Relaxed structures: HfPt4S4Se6

In HfPt4S4Se6, one Se atom in 12 (site 3 of 6) was replaced by Te or I. All runs used one cell of 30 atoms, in which the atoms and the lattice relaxed.

HfPt4S4Se6 (Cm), relaxed in rVV10:
{"group": "Cm", "cell": {"a": 31.623, "b": 3.72, "c": 5.665, "beta": 91.44}, "sites": [["Hf", "2a", 0.0071, 0, 0.0127], ["Pt", "2a", 0.0978, 0.5, 0.0174], ["Pt", "2a", 0.201, 0, 0.0068], ["Pt", "2a", 0.2986, 0.5, 0.9847], ["Pt", "2a", 0.3984, 0, 0.9769], ["S", "2a", 0.0712, 0, 0.7639], ["S", "2a", 0.2346, 0.5, 0.2256], ["S", "2a", 0.2642, 0, 0.7729], ["S", "2a", 0.3331, 0, 0.1914], ["Se", "2a", 0.0349, 0.5, 0.3163], ["Se", "2a", 0.1343, 0, 0.2523], ["Se", "2a", 0.1648, 0.5, 0.7713], ["Se", "2a", 0.3637, 0.5, 0.7289], ["Se", "2a", 0.4295, 0.5, 0.2393], ["Se", "2a", 0.4671, 0, 0.7397]]}

HfPt4S4Se6 (started in Cm), relaxed in HSE06+D3(BJ):
30
Lattice="0.0919 3.6102 5.4325 -0.0926 3.6227 -5.4405 -15.32 -1.8065 -0.2543" pbc="T T T"
Hf -0.285 3.621 -5.383
Se -13.224 1.816 -4.336
Se -4.193 3.626 -4.12
Se -14.31 -0.001 -1.718
Se -11.152 1.807 -1.672
Se -14.311 3.616 -1.722
S -8.115 0 -1.383
S -8.115 3.616 -1.387
Se -5.06 1.808 -1.337
S -2.217 3.618 -1.348
Se -5.06 5.425 -1.341
Pt -12.209 0 -0.336
Pt -12.209 3.617 -0.34
Pt -9.151 1.809 -0.229
Pt -9.151 5.425 -0.233
Pt -6.156 0.001 -0.061
Pt -6.157 3.618 -0.065
Pt -3.002 1.81 0.044
Pt -3.002 5.427 0.04
Hf -0.193 3.615 0.054
S -10.204 0.002 0.895
S -10.204 3.618 0.891
Se -13.132 1.81 1.1
S -7.174 1.811 1.129
S -7.174 5.427 1.125
Se -4.101 3.62 1.317
Se -1.069 1.809 1.725
Se -1.069 5.425 1.721
Se -11.06 1.8 3.764
S -2.125 3.611 4.088

Te substituting for Se (site 3 of 6) in HfPt4S4Se6 (Cm), 1 in 12, relaxed in r2SCAN+D3(BJ):
30
Lattice="0.0388 3.6604 5.7418 -0.0387 3.6604 -5.7419 -15.5323 -1.8302 -0.1099" pbc="T T T"
Hf -0.212 3.671 -5.653
Se -13.345 1.824 -4.461
Se -4.172 3.683 -4.448
Se -14.524 0 -1.567
Se -11.342 1.828 -1.528
Te -5.133 1.83 -1.511
Se -14.505 3.661 -1.538
S -2.191 3.686 -1.361
S -8.277 -0.016 -1.292
S -8.278 3.676 -1.289
Se -5.16 5.49 -1.33
Pt -12.393 0.001 -0.173
Pt -12.377 3.659 -0.168
Pt -9.293 1.829 -0.117
Pt -9.302 5.492 -0.101
Pt -6.26 -0.016 -0.031
Pt -2.98 1.83 0.016
Pt -6.261 3.677 -0.03
Pt -3.048 5.491 0.027
Hf -0.173 3.65 0.088
S -10.35 0.007 1.037
S -10.335 3.654 1.044
S -7.25 1.83 1.175
Se -13.308 1.836 1.282
Se -4.133 3.638 1.294
S -7.288 5.491 1.252
Se -1.108 5.49 1.736
Se -1.037 1.83 1.768
Se -11.304 1.832 4.216
S -2.153 3.635 4.381

Te substituting for Se (site 3 of 6) in HfPt4S4Se6 (Cm), 1 in 12, relaxed in rVV10:
30
Lattice="0.0292 3.7331 5.6673 -0.0292 3.7333 -5.6674 -15.879 -1.8667 -0.0804" pbc="T T T"
Hf -0.242 3.744 -5.587
Se -13.651 1.862 -4.355
Se -4.252 3.757 -4.339
Se -14.852 -0.001 -1.541
Se -11.585 1.865 -1.544
Te -5.261 1.867 -1.532
Se -14.833 3.733 -1.512
S -2.236 3.759 -1.386
S -8.461 -0.016 -1.29
S -8.462 3.749 -1.287
Se -5.284 5.6 -1.347
Pt -12.661 0.001 -0.156
Pt -9.496 1.865 -0.093
Pt -12.647 3.732 -0.15
Pt -9.505 5.601 -0.077
Pt -6.403 -0.016 -0.013
Pt -3.041 1.867 0.019
Pt -6.404 3.75 -0.012
Pt -3.107 5.6 0.034
Hf -0.212 3.722 0.08
S -10.575 0.007 1.077
S -10.56 3.726 1.085
S -7.405 1.866 1.224
Se -13.623 1.872 1.314
Se -4.224 3.709 1.328
S -7.443 5.601 1.3
Se -1.038 1.867 1.793
Se -1.105 5.6 1.765
Se -11.557 1.868 4.125
S -2.207 3.707 4.281

Te substituting for Se (site 3 of 6) in HfPt4S4Se6 (Cm), 1 in 12, relaxed in HSE06+D3(BJ):
30
Lattice="0.0529 3.6285 5.4247 -0.0529 3.6287 -5.4249 -15.3904 -1.8142 -0.1431" pbc="T T T"
Hf -0.238 3.638 -5.362
Se -13.245 1.809 -4.205
Se -4.148 3.656 -4.149
Se -14.374 -0.001 -1.606
Se -14.352 3.628 -1.576
Se -11.216 1.812 -1.541
Te -5.093 1.815 -1.494
S -2.196 3.656 -1.364
S -8.202 -0.015 -1.284
S -8.203 3.644 -1.281
Se -5.118 5.443 -1.319
Pt -12.274 0.001 -0.212
Pt -12.257 3.627 -0.204
Pt -9.205 1.813 -0.12
Pt -9.214 5.444 -0.103
Pt -6.207 -0.018 -0.026
Pt -2.949 1.815 0.01
Pt -6.207 3.647 -0.026
Pt -3.024 5.444 0.022
Hf -0.184 3.617 0.062
S -10.261 0.007 1.013
S -10.243 3.621 1.022
Se -13.194 1.819 1.221
S -7.18 1.814 1.172
Se -4.096 3.603 1.276
S -7.22 5.444 1.25
Se -1.019 1.814 1.739
Se -1.096 5.442 1.708
Se -11.164 1.815 3.886
S -2.143 3.603 4.061

I substituting for Se (site 3 of 6) in HfPt4S4Se6 (Cm), 1 in 12, relaxed in r2SCAN+D3(BJ):
30
Lattice="0.0883 3.6476 5.8164 -0.0886 3.6475 -5.8163 -15.5356 -1.8233 -0.2598" pbc="T T T"
Hf -0.313 3.677 -5.609
Se -13.391 1.811 -4.635
Se -4.249 3.693 -4.578
I -5.334 1.825 -1.857
Se -11.366 1.819 -1.66
Se -14.552 0.001 -1.624
Se -14.542 3.649 -1.569
S -8.281 -0.022 -1.46
S -8.282 3.669 -1.457
Se -5.086 5.471 -1.43
S -2.161 3.626 -1.3
Pt -12.402 0.001 -0.279
Pt -9.293 1.822 -0.276
Pt -12.373 3.647 -0.27
Pt -9.299 5.473 -0.258
Pt -6.262 -0.02 -0.179
Pt -6.263 3.668 -0.177
Pt -3.043 5.471 0.023
Pt -2.819 1.824 0.147
Hf -0.224 3.619 0.207
S -10.335 0.009 0.902
S -10.312 3.639 0.912
S -7.272 1.823 1.032
S -7.248 5.472 1.032
Se -13.304 1.836 1.182
Se -4.161 3.602 1.239
Se -1.185 5.471 1.815
Se -0.886 1.825 1.995
Se -11.277 1.829 4.164
S -2.072 3.669 4.516

I substituting for Se (site 3 of 6) in HfPt4S4Se6 (Cm), 1 in 12, relaxed in rVV10:
30
Lattice="0.083 3.7195 5.754 -0.0829 3.7189 -5.7536 -15.8863 -1.8597 -0.2372" pbc="T T T"
Hf -0.342 3.755 -5.552
Se -13.701 1.847 -4.551
Se -4.331 3.771 -4.472
I -5.455 1.861 -1.864
Se -11.614 1.857 -1.692
Se -14.888 0.001 -1.619
Se -14.879 3.72 -1.553
S -8.464 -0.021 -1.467
S -8.463 3.739 -1.464
Se -5.209 5.578 -1.437
S -2.213 3.697 -1.316
Pt -12.676 0.001 -0.278
Pt -9.499 1.858 -0.264
Pt -12.645 3.718 -0.264
Pt -9.507 5.58 -0.253
Pt -6.411 -0.021 -0.155
Pt -6.411 3.739 -0.153
Pt -3.105 5.579 0.04
Pt -2.875 1.86 0.161
Hf -0.258 3.685 0.202
S -10.568 0.006 0.925
S -10.542 3.712 0.938
S -7.44 1.858 1.08
S -7.427 5.579 1.075
Se -13.62 1.871 1.204
Se -4.249 3.668 1.282
Se -1.173 5.579 1.846
Se -0.858 1.86 2.029
Se -11.536 1.862 4.065
S -2.13 3.743 4.438

I substituting for Se (site 3 of 6) in HfPt4S4Se6 (Cm), 1 in 12, relaxed in HSE06+D3(BJ):
30
Lattice="0.1122 3.6162 5.4936 -0.1122 3.6177 -5.4945 -15.3998 -1.8083 -0.3106" pbc="T T T"
Hf -0.352 3.648 -5.317
Se -13.303 1.796 -4.416
Se -4.234 3.669 -4.252
I -5.283 1.813 -1.79
Se -14.417 -0.007 -1.698
Se -11.24 1.805 -1.714
Se -14.412 3.601 -1.64
S -8.189 -0.017 -1.463
S -8.189 3.636 -1.463
Se -5.048 5.427 -1.393
S -2.179 3.598 -1.289
Pt -12.289 0.002 -0.359
Pt -9.204 1.808 -0.304
Pt -12.253 3.616 -0.35
Pt -9.215 5.428 -0.298
Pt -6.211 -0.015 -0.159
Pt -6.214 3.638 -0.159
Pt -3.022 5.426 0.039
Pt -2.782 1.809 0.167
Hf -0.241 3.578 0.182
S -10.256 0.008 0.84
S -10.23 3.612 0.849
S -7.221 1.809 1.033
S -7.222 5.428 1.027
Se -13.192 1.824 1.08
Se -4.123 3.566 1.242
Se -1.155 5.424 1.79
Se -0.83 1.809 1.974
Se -11.138 1.814 3.78
S -2.071 3.637 4.203
